Relaxed structures: Nb4Ru

One point defect at a time was put into Nb4Ru: Nb vacancy (next to 12 Nb and 2 Ru); H interstitial. The perfect cell has 35 atoms. Its lattice was held, and the atoms relaxed.

Nb4Ru (P-1), relaxed in r2SCAN:
{"group": "P-1", "cell": {"a": 2.913, "b": 4.497, "c": 6.93, "alpha": 108.93, "beta": 97.6, "gamma": 90.0}, "sites": [["Nb", "2i", 0.1927, 0.8009, 0.6021], ["Nb", "2i", 0.3977, 0.5965, 0.1927], ["Ru", "1a", 0, 0, 0]]}

Nb4Ru (P-1), relaxed in PBEsol:
{"group": "P-1", "cell": {"a": 2.868, "b": 4.474, "c": 6.9, "alpha": 71.08, "beta": 82.41, "gamma": 90.0}, "sites": [["Nb", "2i", 0.1933, 0.801, 0.3978], ["Nb", "2i", 0.4003, 0.5965, 0.8073], ["Ru", "1a", 0, 0, 0]]}

A neutral Nb vacancy (next to 12 Nb and 2 Ru) in Nb4Ru (P-1), 35-atom cell, relaxed in r2SCAN:
34
Lattice="-5.7448 2.2484 -5.7641 0.4051 8.9936 -2.8847 7.365 2.2484 -5.7747" pbc="T T T"
Nb 0.539 11.239 -12.701
Ru 1.63 8.997 -11.54
Nb 2.692 11.259 -10.385
Nb 2.769 6.58 -10.34
Nb 0.125 6.745 -9.825
Nb 0.108 11.232 -9.796
Nb -2.672 6.757 -9.181
Nb 3.907 8.964 -9.231
Nb -2.642 11.235 -9.176
Ru 1.163 4.493 -8.658
Ru 1.23 8.992 -8.666
Nb -1.454 4.495 -8.09
Nb 5.052 6.671 -8.141
Nb -1.45 8.982 -8.11
Nb 2.294 6.719 -7.512
Nb -4.198 9.138 -7.451
Nb 6.315 4.514 -6.878
Nb -0.3 6.771 -6.9
Nb 3.505 4.505 -6.389
Nb 3.516 8.98 -6.355
Nb -3.084 6.771 -6.298
Ru 0.828 4.501 -5.765
Ru 0.811 9.006 -5.766
Nb 4.647 2.264 -5.237
Nb -1.849 4.505 -5.225
Nb 4.67 6.742 -5.23
Nb -1.925 9.073 -5.241
Nb 1.909 2.265 -4.63
Nb 1.917 6.743 -4.623
Nb -0.737 2.247 -3.996
Nb -0.695 6.725 -4.008
Ru 0.405 4.5 -2.875
Ru 0.392 8.979 -2.911
Nb 1.515 2.244 -1.738

A neutral Nb vacancy (next to 12 Nb and 2 Ru) in Nb4Ru (P-1), 35-atom cell, relaxed in PBEsol:
34
Lattice="-5.726 2.2371 -5.6796 0.4007 8.9484 -2.8394 7.3288 2.2371 -5.6781" pbc="T T T"
Nb 0.522 11.184 -12.508
Ru 1.615 8.945 -11.357
Nb 2.744 6.558 -10.174
Nb 2.676 11.202 -10.217
Nb 0.114 6.713 -9.678
Nb 0.098 11.176 -9.649
Nb 3.881 8.922 -9.084
Nb -2.669 6.725 -9.044
Nb -2.644 11.179 -9.035
Ru 1.153 4.472 -8.523
Ru 1.218 8.945 -8.528
Nb -1.46 4.473 -7.961
Nb 5.026 6.646 -8.005
Nb -1.456 8.937 -7.98
Nb 2.282 6.687 -7.387
Nb -4.189 9.084 -7.332
Nb 6.276 4.49 -6.781
Nb -0.303 6.733 -6.8
Nb 3.484 4.483 -6.296
Nb 3.492 8.937 -6.254
Nb -3.074 6.733 -6.205
Ru 0.82 4.479 -5.677
Ru 0.804 8.958 -5.678
Nb -1.916 9.015 -5.155
Nb 4.625 2.254 -5.149
Nb -1.852 4.479 -5.139
Nb 4.646 6.709 -5.143
Nb 1.9 2.256 -4.552
Nb 1.906 6.709 -4.541
Nb -0.696 6.692 -3.954
Nb -0.731 2.234 -3.947
Ru 0.385 8.936 -2.861
Ru 0.402 4.482 -2.828
Nb 1.505 2.231 -1.703

A neutral H interstitial in Nb4Ru (P-1), 35-atom cell, relaxed in r2SCAN:
36
Lattice="-5.7448 2.2484 -5.7641 0.4051 8.9936 -2.8847 7.365 2.2484 -5.7747" pbc="T T T"
Nb 0.521 11.24 -12.688
Ru 1.623 4.502 -11.534
Ru 1.612 8.996 -11.546
Nb 2.715 6.739 -10.39
Nb 2.712 11.257 -10.391
Nb 0.112 6.752 -9.796
Nb 0.113 11.246 -9.802
Nb 3.905 4.509 -9.213
Nb -2.652 6.743 -9.215
Nb 3.851 8.984 -9.182
Nb -2.649 11.245 -9.203
Ru 1.212 4.501 -8.653
Ru 1.201 8.997 -8.647
Nb -1.47 4.5 -8.099
Nb 5.076 6.75 -8.103
Nb -1.47 9 -8.09
Nb 2.313 6.739 -7.503
Nb -4.234 9.006 -7.5
Nb 6.264 4.513 -6.916
Nb -0.285 6.739 -6.921
Nb -3.093 6.734 -6.374
Nb 3.501 4.495 -6.325
Nb 3.497 8.996 -6.322
Ru 0.813 4.493 -5.772
Ru 0.817 8.991 -5.767
Nb 4.679 2.253 -5.209
Nb -1.879 4.49 -5.217
Nb 4.678 6.749 -5.214
Nb -1.863 9.037 -5.215
H -2.29 7.242 -4.75
Nb 1.913 2.251 -4.624
Nb 1.938 6.743 -4.625
Nb -0.695 2.257 -4.03
Nb -0.643 6.711 -4.016
Ru 0.414 4.485 -2.884
Nb 1.502 2.227 -1.746

A neutral H interstitial in Nb4Ru (P-1), 35-atom cell, relaxed in PBEsol:
36
Lattice="-5.726 2.2371 -5.6796 0.4007 8.9484 -2.8394 7.3288 2.2371 -5.6781" pbc="T T T"
Nb 0.507 11.184 -12.496
Ru 1.605 4.479 -11.353
Ru 1.594 8.95 -11.363
Nb 2.693 6.706 -10.218
Nb 2.693 11.198 -10.221
Nb 0.103 6.716 -9.651
Nb 0.104 11.19 -9.657
Nb 3.879 4.488 -9.068
Nb -2.647 11.189 -9.064
Nb 3.823 8.937 -9.033
Ru 1.199 4.477 -8.517
Ru 1.186 8.952 -8.511
Nb -1.471 4.477 -7.973
Nb 5.048 6.716 -7.97
Nb -1.471 8.955 -7.964
Nb 2.295 6.706 -7.375
Nb -4.223 8.961 -7.38
Nb 6.232 4.491 -6.809
Nb -0.291 6.706 -6.82
Nb -3.089 6.699 -6.284
Nb 3.48 4.472 -6.226
Nb 3.475 8.95 -6.22
Ru 0.804 4.471 -5.681
Ru 0.808 8.947 -5.677
Nb 4.656 2.24 -5.124
Nb -1.877 4.471 -5.136
Nb 4.653 6.716 -5.126
Nb -1.859 8.994 -5.136
H -2.281 7.21 -4.678
Nb 1.9 2.238 -4.544
Nb 1.925 6.709 -4.544
Nb -0.695 2.247 -3.976
Nb -0.641 6.677 -3.959
Nb 3.077 4.471 -3.399
Ru 0.412 4.461 -2.838
Nb 1.493 2.216 -1.71
